Pd4Al3Sn (R3)

This crystal was derived from Pd4Al3Ge (R3) by replacing Ge by Sn.

r2SCAN: meta-GGA DFT (VASP), gave the structure
PBE: plane-wave DFT (VASP), relaxed for itself
PET-MAD-S 1.6: machine-learned potential, relaxed for itself

Computing times, on virtual CPUs of a shared server
Method | k-points | One run
r2SCAN (VASP) | 7×7×7 | 5.1 min on 1 CPU
PBE (VASP) | 7×7×7 | 2.7 min on 1 CPU
SCAN (VASP) | 7×7×7 | 4.3 min on 1 CPU
PET-MAD-S 1.6 | n/a | under 1 s on 1 CPU
One run is the wall time to compute the 8-atom cell from scratch, at fixed geometry with those k-points, plus any analysis of its bands, orbitals and charges, which differs between methods.

The density of states is a broadened average over interpolated bands, and can be 20% or more from the value at the Fermi level itself.

{"space_group": "R3 (No. 146, hexagonal axes)", "abc_angstrom": [7.005, 7.005, 8.707], "angles": [90, 90, 120], "sites": [["Al", "9b", 0.0421, 0.2652, 0.1146], ["Sn", "3a", 0, 0, 0.6519], ["Pd", "3a", 0, 0, 0.344], ["Pd", "9b", 0.6454, 0.0738, 0.2202]]}

Property | r2SCAN | PBE | PET-MAD-S 1.6
Formation energy (eV/atom) | −0.774 | −0.757 | −0.775
Volume per atom (Å³) | 15.42 | 15.82 | 15.41
Bulk modulus (GPa) | n/a | n/a | 139
Density of states at E_F (states/eV per atom) | 0.19 | 0.20 | n/a

It has no band gap in r2SCAN.

At 0 K, PET-MAD-S 1.6 finds no imaginary vibration in a supercell of 64 atoms.